Relaxed structures: VNi3

In VNi3 at 6 GPa, every V atom was replaced by Cu, Nb or Ta. Each began in the structure of VNi3, and the atoms and the lattice relaxed at 6 GPa within its symmetry.

VNi3 (I4/mmm), at 6 GPa, relaxed in PBE (CP2K):
{"group": "I4/mmm", "cell": {"a": 3.507, "c": 7.153}, "sites": [["Ni", "2b", 0, 0, 0.5], ["Ni", "4d", 0, 0.5, 0.25], ["V", "2a", 0, 0, 0]]}

CuNi3 (I4/mmm), at 6 GPa, spin-polarized, relaxed in PBEsol (GPAW):
{"group": "I4/mmm", "cell": {"a": 3.466, "c": 6.897}, "sites": [["Cu", "2a", 0, 0, 0], ["Ni", "2b", 0, 0, 0.5], ["Ni", "4d", 0, 0.5, 0.25]]}

NbNi3 (I4/mmm), at 6 GPa, relaxed in PBEsol (GPAW):
{"group": "I4/mmm", "cell": {"a": 3.562, "c": 7.328}, "sites": [["Nb", "2a", 0, 0, 0], ["Ni", "2b", 0, 0, 0.5], ["Ni", "4d", 0, 0.5, 0.25]]}

NbNi3 (I4/mmm), at 6 GPa, relaxed in PBE (CP2K):
{"group": "I4/mmm", "cell": {"a": 3.617, "c": 7.425}, "sites": [["Nb", "2a", 0, 0, 0], ["Ni", "2b", 0, 0, 0.5], ["Ni", "4d", 0, 0.5, 0.25]]}

TaNi3 (I4/mmm), at 6 GPa, relaxed in PBEsol (GPAW):
{"group": "I4/mmm", "cell": {"a": 3.565, "c": 7.342}, "sites": [["Ni", "2b", 0, 0, 0.5], ["Ni", "4d", 0, 0.5, 0.25], ["Ta", "2a", 0, 0, 0]]}

TaNi3 (I4/mmm), at 6 GPa, relaxed in PBE (CP2K):
{"group": "I4/mmm", "cell": {"a": 3.608, "c": 7.417}, "sites": [["Ni", "2b", 0, 0, 0.5], ["Ni", "4d", 0, 0.5, 0.25], ["Ta", "2a", 0, 0, 0]]}
